Relaxed structures: Au3Sb4Sn2

The amount of Ga in Au3Sb4Sn2 was varied, by putting it in place of one Sb atom (site 2 of 2) in cells of 36 and 9 atoms. In each cell the atoms and the lattice relaxed.

Au3Sb4Sn2 (P-3m1), relaxed in PBE+D3(BJ) (CP2K):
{"group": "P-3m1", "cell": {"a": 4.791, "c": 11.81}, "sites": [["Au", "1a", 0, 0, 0], ["Au", "2d", "1/3", "2/3", 0.6669], ["Sb", "2c", 0, 0, 0.2453], ["Sb", "2d", "1/3", "2/3", 0.4169], ["Sn", "2d", "1/3", "2/3", 0.9179]]}

Ga substituting for Sb (site 2 of 2) in Au3Sb4Sn2 (P-3m1), 6.25% Ga, relaxed in PBEsol (VASP):
{"group": "P3m1", "cell": {"a": 9.558, "c": 11.467}, "sites": [["Au", "1a", 0, 0, 0.3318], ["Au", "1b", "1/3", "2/3", 0.6696], ["Au", "1c", "2/3", "1/3", 0.0058], ["Au", "3d", 0.0019, 0.501, 0.337], ["Au", "3d", 0.1598, 0.3196, 0.0082], ["Au", "3d", 0.3352, 0.1676, 0.6725], ["Ga", "1a", 0, 0, 0.0925], ["Sb", "1a", 0, 0, 0.5853], ["Sb", "1b", "1/3", "2/3", 0.9247], ["Sb", "1c", "2/3", "1/3", 0.7568], ["Sb", "3d", 0.0006, 0.5003, 0.585], ["Sb", "3d", 0.0031, 0.5016, 0.0903], ["Sb", "3d", 0.1669, 0.3339, 0.7552], ["Sb", "3d", 0.3286, 0.1643, 0.926], ["Sn", "1b", "1/3", "2/3", 0.4155], ["Sn", "1c", "2/3", "1/3", 0.2573], ["Sn", "3d", 0.1636, 0.3273, 0.255], ["Sn", "3d", 0.3325, 0.1662, 0.4183]]}

Ga substituting for Sb (site 2 of 2) in Au3Sb4Sn2 (P-3m1), 6.25% Ga, relaxed in PBE+D3(BJ) (CP2K):
{"group": "P3m1", "cell": {"a": 9.649, "c": 11.524}, "sites": [["Au", "1a", 0, 0, 0.3303], ["Au", "1b", "1/3", "2/3", 0.6692], ["Au", "1c", "2/3", "1/3", 0.0058], ["Au", "3d", 0.0016, 0.5008, 0.3368], ["Au", "3d", 0.1582, 0.3164, 0.0089], ["Au", "3d", 0.3345, 0.1673, 0.6727], ["Ga", "1a", 0, 0, 0.0914], ["Sb", "1a", 0, 0, 0.5857], ["Sb", "1b", "1/3", "2/3", 0.9254], ["Sb", "1c", "2/3", "1/3", 0.7559], ["Sb", "3d", 0.0005, 0.5002, 0.5859], ["Sb", "3d", 0.004, 0.502, 0.0888], ["Sb", "3d", 0.1672, 0.3344, 0.7553], ["Sb", "3d", 0.3292, 0.1646, 0.9262], ["Sn", "1b", "1/3", "2/3", 0.4151], ["Sn", "1c", "2/3", "1/3", 0.2575], ["Sn", "3d", 0.1638, 0.3277, 0.2558], ["Sn", "3d", 0.3324, 0.1662, 0.4181]]}

Ga substituting for Sb (site 2 of 2) in Au3Sb4Sn2 (P-3m1), 25% Ga, relaxed in PBEsol (VASP):
9
Lattice="0 4.0508 2.3387 0 -4.0508 2.3387 11.5716 0 0" pbc="T T T"
Au 0.157 0 0
Sn 2.896 0 0
Sb 8.811 0 0
Sn 4.808 -1.35 2.339
Au 7.805 -1.35 2.339
Sb 10.82 -1.35 2.339
Ga 1.025 1.35 2.339
Au 3.745 1.35 2.339
Sb 6.745 1.35 2.339

Ga substituting for Sb (site 2 of 2) in Au3Sb4Sn2 (P-3m1), 25% Ga, relaxed in PBE (Quantum ESPRESSO):
9
Lattice="0 4.1205 2.379 0 -4.1205 2.379 11.7916 0 0" pbc="T T T"
Au 0.159 0 0
Sn 2.949 0 0
Sb 8.98 0 0
Sn 4.911 -1.373 2.379
Au 7.958 -1.373 2.379
Sb 11.012 -1.373 2.379
Ga 1.038 1.373 2.379
Au 3.815 1.373 2.379
Sb 6.88 1.373 2.379

Ga substituting for Sb (site 2 of 2) in Au3Sb4Sn2 (P-3m1), 25% Ga, relaxed in PBE+D3(BJ) (CP2K):
9
Lattice="0 4.0754 2.3529 0 -4.0754 2.3529 11.7095 0 0" pbc="T T T"
Au 0.165 0 0
Sn 2.922 0 0
Sb 8.924 0 0
Sn 4.879 -1.358 2.353
Au 7.91 -1.358 2.353
Sb 10.947 -1.358 2.353
Ga 1.031 1.358 2.353
Au 3.773 1.358 2.353
Sb 6.816 1.358 2.353
